Relaxed structures: Zr3Pd4Sb4

One point defect at a time was put into Zr3Pd4Sb4: Zr vacancy (site 1 of 2); Sb vacancy (site 1 of 2). The perfect cell has 33 atoms. Its lattice was held, and the atoms relaxed.

A neutral Zr vacancy (site 1 of 2) in Zr3Pd4Sb4 (I-42m), 33-atom cell, relaxed in r2SCAN:
{"group": "Fmm2", "cell": {"a": 8.975, "b": 26.925, "c": 12.516}, "sites": [["Pd", "8c", 0, 0.0774, 0.8692], ["Pd", "8c", 0, 0.0865, 0.371], ["Pd", "8c", 0, 0.2475, 0.3739], ["Pd", "8d", 0.2372, 0, 0.1245], ["Pd", "16e", 0.2394, 0.1668, 0.6305], ["Sb", "4a", 0, 0, 0.2557], ["Sb", "4a", 0, 0, 0.7317], ["Sb", "8b", 0.25, 0.25, 0.0021], ["Sb", "8c", 0, 0.1656, 0.764], ["Sb", "8c", 0, 0.167, 0.2411], ["Sb", "16e", 0.2494, 0.0835, 0.9988], ["Zr", "8b", 0.25, 0.25, 0.2525], ["Zr", "8c", 0, 0.1661, 0.5014], ["Zr", "16e", 0.2475, 0.0821, 0.249]]}

A neutral Zr vacancy (site 1 of 2) in Zr3Pd4Sb4 (I-42m), 33-atom cell, relaxed in PBEsol:
{"group": "Fmm2", "cell": {"a": 8.903, "b": 26.709, "c": 12.424}, "sites": [["Pd", "8c", 0, 0.0768, 0.8699], ["Pd", "8c", 0, 0.0864, 0.3714], ["Pd", "8c", 0, 0.2476, 0.3744], ["Pd", "8d", 0.236, 0, 0.1231], ["Pd", "16e", 0.2397, 0.1667, 0.6303], ["Sb", "4a", 0, 0, 0.2562], ["Sb", "4a", 0, 0, 0.7302], ["Sb", "8b", 0.25, 0.25, 0.0023], ["Sb", "8c", 0, 0.1654, 0.7648], ["Sb", "8c", 0, 0.167, 0.241], ["Sb", "16e", 0.2488, 0.0834, 0.9987], ["Zr", "8b", 0.25, 0.25, 0.2526], ["Zr", "8c", 0, 0.1661, 0.5015], ["Zr", "16e", 0.2476, 0.082, 0.2489]]}

A neutral Sb vacancy (site 1 of 2) in Zr3Pd4Sb4 (I-42m), 33-atom cell, spin-polarized, relaxed in r2SCAN:
32
Lattice="3.1732 3.1732 -6.2582 3.1732 3.1732 6.2582 12.6927 -6.3464 0" pbc="T T T"
Sb 9.481 0.024 -6.233
Pd 4.691 1.655 -4.7
Pd 14.335 -1.656 -4.628
Sb 6.329 0.027 -3.258
Sb 12.693 0 -3.241
Zr 6.346 3.173 -3.166
Zr 12.729 -3.207 -3.095
Zr 9.54 -0.011 -3.112
Sb 3.209 3.161 -3.01
Pd 11.194 -1.542 -1.591
Pd 17.498 -1.504 -1.626
Pd 1.568 1.479 -1.613
Pd 7.888 1.504 -1.626
Sb 6.346 3.173 -0.064
Sb 12.732 -3.197 0.025
Zr 6.378 -0.002 -0.013
Sb 9.531 -0.006 0.016
Zr 12.693 0 0.026
Sb 15.854 0.006 0.016
Zr 19.007 0.002 -0.013
Pd 7.877 -1.517 1.63
Pd 14.223 -1.521 1.641
Pd 4.829 1.518 1.558
Pd 11.163 1.521 1.641
Sb 3.19 3.146 3
Zr 6.346 3.173 3.025
Zr 12.672 -3.162 3.146
Sb 6.311 0.013 3.248
Zr 9.484 0.034 3.163
Sb 12.693 0 3.285
Pd 7.952 1.694 4.645
Pd 11.018 -1.631 4.667

A neutral Sb vacancy (site 1 of 2) in Zr3Pd4Sb4 (I-42m), 33-atom cell, spin-polarized, relaxed in PBEsol:
32
Lattice="3.1476 3.1476 -6.2122 3.1476 3.1476 6.2122 12.5905 -6.2953 0" pbc="T T T"
Sb 9.4 0.02 -6.192
Pd 4.67 1.641 -4.662
Pd 14.228 -1.638 -4.604
Sb 6.285 0.021 -3.24
Sb 12.591 0 -3.23
Zr 12.627 -3.176 -3.079
Zr 9.46 -0.013 -3.089
Zr 6.295 3.148 -3.116
Sb 3.188 3.14 -2.981
Pd 11.102 -1.531 -1.578
Pd 17.359 -1.493 -1.6
Pd 1.556 1.48 -1.606
Pd 7.822 1.493 -1.6
Sb 12.633 -3.167 0.02
Zr 6.307 -0.007 -0.015
Sb 9.45 -0.011 0.015
Zr 12.591 0 0.023
Sb 15.731 0.011 0.015
Sb 6.295 3.148 -0.049
Pd 7.805 -1.509 1.608
Pd 14.111 -1.507 1.621
Pd 4.773 1.506 1.55
Pd 11.07 1.507 1.621
Sb 3.158 3.127 2.972
Zr 6.295 3.148 3.008
Zr 12.574 -3.134 3.123
Zr 9.406 0.028 3.133
Sb 6.255 0.007 3.231
Sb 12.591 0 3.263
Pd 10.931 -1.617 4.634
Pd 7.887 1.668 4.606
Zr 15.727 -3.14 6.198
